Relaxed structures: WSnS3Te

Films of WSnS3Te were cut with (010) or (110) faces. Each has the bulk's composition, and bare surfaces. Indices refer to the conventional cell of the ordered crystal (Imm2). The in-plane lattice was held at the bulk's, and all atoms relaxed.

WSnS3Te (Imm2), relaxed in PBEsol (VASP):
{"group": "Imm2", "cell": {"a": 6.612, "b": 8.68, "c": 10.645}, "sites": [["S", "4c", 0.2249, 0.5, 0.1115], ["S", "4d", 0, 0.186, 0.3792], ["S", "4d", 0, 0.2849, 0.8724], ["Sn", "4d", 0, 0.2199, 0.6156], ["Te", "4c", 0.2209, 0, 0.1276], ["W", "4c", 0.2114, 0.5, 0.8937]]}

The (010) surface of WSnS3Te (Imm2), 8.7 Å film, relaxed in r2SCAN (VASP):
24
Lattice="6.6973 0 0 0 10.9678 0 0 0 21.1673" pbc="T T F"
S 0 9.441 6.619
S 3.349 9.845 6.741
Sn 3.349 1.381 6.76
Te 1.969 6.955 8.141
Te 4.729 6.955 8.141
W 1.416 9.832 8.398
W 5.281 9.832 8.398
S 1.521 1.186 8.571
S 5.176 1.186 8.571
S 3.349 9.591 10.003
S 0 9.459 10.23
Sn 3.349 1.11 10.615
Sn 0 6.594 10.552
S 3.349 3.975 10.937
S 0 4.107 11.165
S 1.828 6.67 12.596
S 4.87 6.67 12.596
W 1.932 4.349 12.769
W 4.765 4.349 12.769
Te 1.38 1.471 13.026
Te 5.317 1.471 13.026
S 0 4.361 14.426
Sn 0 6.865 14.408
S 3.349 3.957 14.549

The (010) surface of WSnS3Te (Imm2), 8.7 Å film, relaxed in PBEsol (VASP):
24
Lattice="6.611 0 0 0 10.6392 0 0 0 21.1673" pbc="T T F"
S 0 9.086 6.623
S 3.305 9.533 6.749
Sn 3.305 1.396 6.81
Te 1.921 6.701 8.16
Te 4.69 6.701 8.16
W 1.408 9.529 8.397
W 5.203 9.529 8.397
S 1.465 1.209 8.59
S 5.146 1.209 8.59
S 3.305 9.264 9.986
S 0 9.206 10.253
Sn 3.305 1.113 10.607
Sn 0 6.432 10.56
S 3.305 3.887 10.914
S 0 3.944 11.181
S 1.841 6.529 12.577
S 4.77 6.529 12.577
W 1.898 4.209 12.77
W 4.713 4.209 12.77
Te 1.385 1.381 13.007
Te 5.226 1.381 13.007
S 0 4.213 14.418
Sn 0 6.715 14.357
S 3.305 3.766 14.544

The (110) surface of WSnS3Te (Imm2), 10.5 Å film, relaxed in r2SCAN (VASP):
24
Lattice="7.7825 0.0684 0 -0.123 7.7818 0 0 0 21.5675" pbc="T T F"
Te 0.614 1.817 6.416
S 4.005 5.082 6.557
S 3.757 1.748 6.842
Sn 5.698 3.197 6.975
S 0.552 5.22 7.105
W 2.357 3.738 7.292
W 1.138 5.218 9.339
Sn 0.979 0.911 9.384
S 2.729 6.819 9.386
S 2.568 3.351 9.51
S 7.009 6.805 9.716
Te 6.621 3.27 9.783
Te 5.213 4.644 11.785
S 0.955 5.05 11.851
S 5.393 0.594 12.058
S 1.074 0.771 12.181
Sn 2.87 6.727 12.184
W 7.173 6.993 12.229
W 5.786 0.393 14.275
S 7.189 6.406 14.463
Sn 5.163 3.72 14.592
S 3.762 1.743 14.725
S 7.088 2.073 15.01
Te 3.785 6.384 15.152

The (110) surface of WSnS3Te (Imm2), 10.5 Å film, relaxed in PBEsol (VASP):
24
Lattice="7.6185 -0.0013 0 -0.1886 7.6162 0 0 0 21.5675" pbc="T T F"
Te 0.779 1.6 6.395
S 4.084 4.895 6.78
S 3.793 1.57 6.97
Sn 5.805 2.981 7.122
S 0.579 4.939 7.139
W 2.437 3.532 7.416
Sn 0.989 0.819 9.31
W 1.047 4.977 9.403
S 2.637 6.612 9.457
S 2.571 3.183 9.642
S 6.764 6.512 9.649
Te 6.6 2.975 9.914
Te 4.892 4.641 11.654
S 5.199 0.619 11.925
S 0.806 4.893 11.919
S 1.007 0.77 12.11
W 6.842 6.755 12.165
Sn 2.687 6.595 12.257
W 5.551 0.493 14.151
Sn 4.918 3.847 14.445
S 6.816 6.286 14.429
S 3.557 1.801 14.598
S 6.874 2.173 14.787
Te 3.472 6.404 15.173
